CsRbLa2O4 (P-6m2)

The starting structure is a calculated one from the Open Quantum Materials Database.

Method
We optimised the atoms and lattice with plane-wave r2SCAN in our DFT code, keeping the symmetry. We then ran the hybrid HSE06 (our DFT code) on the result. For comparison we relaxed it with PBEsol (our DFT code) and the machine-learned potential SevenNet-0.

Computing times, on virtual CPUs of a shared AMD EPYC server
Method | k-points | One run
r2SCAN (our DFT code) | 7×7×2 | 40 s on 1 CPU
PBEsol (our DFT code) | 7×7×2 | 28 s on 1 CPU
TM (VASP) | 7×7×2 | not given
r2SCAN+D3(BJ) (our DFT code) | 7×7×2 | 26 s on 1 CPU
revM11 (VASP) | 4×4×1 | not given
HSE06 (our DFT code) | 4×4×1 | 28 s on 1 CPU
HSE06+BSE (VASP) | 7×7×2 | not given
SevenNet-0 | n/a | under 1 s on 1 CPU
One run is the wall time to compute the 8-atom cell from scratch, at fixed geometry with those k-points, plus any analysis of its bands, orbitals and charges, which differs between methods. The time of a method with +BSE in its name includes its semilocal bands and screening, but not the run whose gap it borrows.

Structure
The crystal is hexagonal (P-6m2). Its primitive cell in POSCAR format:
CsRbLa2O4
1.0
-1.8755 3.2485 0
-1.8755 -3.2485 0
0 0 13.4277
O Rb Cs La
4 1 1 2
Direct
0 0 0.3453
0 0 0.6547
0.3333 0.6667 0.1686
0.3333 0.6667 0.8314
0.3333 0.6667 0.5
0 0 0
0.6667 0.3333 0.2568
0.6667 0.3333 0.7432

Cs has 6 O at 3.13 Å; Rb has 6 O at 3.00 Å; La has 6 O at 2.47 Å.

Stability
At 0 K, r2SCAN finds no imaginary vibration at the zone centre.

Properties
Property | r2SCAN | HSE06 | PBEsol | SevenNet-0
Band gap (eV) | 3.53 | 4.45 | 3.04 | n/a
Formation energy (eV/atom) | −2.817 | n/a | −2.641 | −2.638
Volume per atom (Å³) | 20.45 | n/a | 19.88 | 20.77
Mean static permittivity | 18.8 | n/a | 19.4 | n/a
Bulk modulus (GPa) | n/a | n/a | 71 | 62
Harmonic-mean electron mass (m_e) | 0.642 | n/a | 0.632 | n/a
Harmonic-mean hole mass (m_e) | 1.64 | n/a | 1.55 | n/a
Long-wavelength refractive index | 1.92 | n/a | 2.01 | n/a
Shear modulus (GPa) | n/a | n/a | 32 | 25

In r2SCAN the gap is indirect; the valence edge is mainly O p; the conduction edge is mainly La d and Cs d. revM11 typically makes a semiconductor's gap 4.3 eV too wide. The hybrid revM11 in the program VASP disagrees on the band gap, giving 9.66 eV. Excitons were added by the Bethe-Salpeter equation (HSE06+BSE, in VASP), on PBEsol bands moved rigidly to the gap of HSE06. The equation's k-mesh and limited bands can put its refractive index 5% off, or 10% near the absorption edge. HSE06's gap is often 1 to 3 eV too narrow in a wide-gap crystal, and about 1 eV in a thin film, which puts the excitons too low by as much, and an index up to 15% too high. In HSE06+BSE, the mean refractive index at 589 nm is 2.06.